Relaxed structures: Cr3Te4

In Cr3Te4, the spins of the Cr atoms were started parallel, alternating in sign from one plane of Cr to the next, or absent. The atoms, the lattice and the sizes of the moments relaxed in each state.

Cr3Te4 (C2/m), spins ferromagnetic, relaxed in PBEsol:
{"group": "C2/m", "cell": {"a": 13.69, "b": 3.921, "c": 6.836, "beta": 118.44}, "sites": [["Cr", "2a", 0, 0, 0], ["Cr", "4i", 0.2417, 0.5, 0.7223], ["Te", "4i", 0.1182, 0, 0.4526], ["Te", "4i", 0.1321, 0.5, 0.9709]]}

Cr3Te4 (C2/m), spins alternating (010) planes, relaxed in PBEsol:
{"group": "C2/m", "cell": {"a": 13.668, "b": 3.844, "c": 6.635, "beta": 117.37}, "sites": [["Cr", "2a", 0, 0, 0], ["Cr", "4i", 0.242, 0.5, 0.7049], ["Te", "4i", 0.1105, 0, 0.4509], ["Te", "4i", 0.1374, 0.5, 0.9792]]}

Cr3Te4 (C2/m), no spin, relaxed in PBEsol:
{"group": "C2/m", "cell": {"a": 13.514, "b": 3.397, "c": 6.462, "beta": 115.15}, "sites": [["Cr", "2a", 0, 0, 0], ["Cr", "4i", 0.2422, 0.5, 0.6848], ["Te", "4i", 0.1009, 0, 0.4352], ["Te", "4i", 0.142, 0.5, 0.9735]]}
